Computed properties of GaAl2PSbAs (P1)

This crystal was modelled from GaAl2PAs2 (Cm; itself made from AlAs by substitution) by replacing 50% of the As by Sb in an ordered pattern.

Our DFT code relaxed the cell in r2SCAN, with our DFT code's soft PAW datasets, plane waves to 500 eV, Gaussian smearing of 0.02 eV. That geometry also served for the hybrid HSE06 (VASP). A copy was also relaxed with PBEsol (our DFT code).

Computing times, on virtual CPUs of a shared Intel Xeon (Granite Rapids) server
Method | k-points | One run
r2SCAN (our DFT code) | 4×4×4 | 2.7 min on 2 CPUs
r2SCAN (VASP) | 4×4×4 | not given
PBEsol (our DFT code) | 4×4×4 | 2.8 min on 1 CPU
r2SCAN+rVV10 (our DFT code) | 4×4×4 | 2 min on 1 CPU
HSE06 (VASP) | 2×3×2 | not given
One run is the wall time to compute the 12-atom cell from scratch, at fixed geometry with those k-points, plus any analysis of its bands, orbitals and charges, which differs between methods.

The formation energy's elemental references include orthorhombic P.

data_GaAl2PSbAs
_symmetry_space_group_name_H-M 'P1'
_symmetry_Int_Tables_number 1
_cell_length_a 7.047
_cell_length_b 7.054
_cell_length_c 7.059
_cell_angle_alpha 60.05
_cell_angle_beta 80.49
_cell_angle_gamma 70.66
loop_
_atom_site_label
_atom_site_fract_x
_atom_site_fract_y
_atom_site_fract_z
Al1 0.0115 0.3361 0.3514
Al2 0.5106 0.8531 0.3159
Al3 0.9837 0.6925 0.6349
Al4 0.5045 0.1477 0.6624
P1 0.8738 0.7128 0.3229
P2 0.3744 0.2021 0.3426
Ga1 0.0038 0.9796 0.005
Ga2 0.4851 0.4921 0.0303
Sb1 0.876 0.3745 0.0032
As1 0.3751 0.8731 0.0021
Sb2 0.3762 0.5425 0.6645
As2 0.8753 0.044 0.6648

Method | Band gap (eV) | Formation energy (eV/atom) | Volume per atom (Å³)
r2SCAN | 1.47 | −0.469 | 23.91
HSE06 | 1.80 | n/a | n/a
PBEsol | 1.06 | −0.320 | 23.75

In r2SCAN the gap is indirect; the valence edge is mainly Sb p and As p.

At 0 K, the machine-learned potential MACE-MPA-0+D3(BJ) finds no imaginary vibration at the zone centre. Its r2SCAN energy of mixing from GaAl2PAs2 and GaAl2PSb2 in the Cm structure is +12 meV/atom.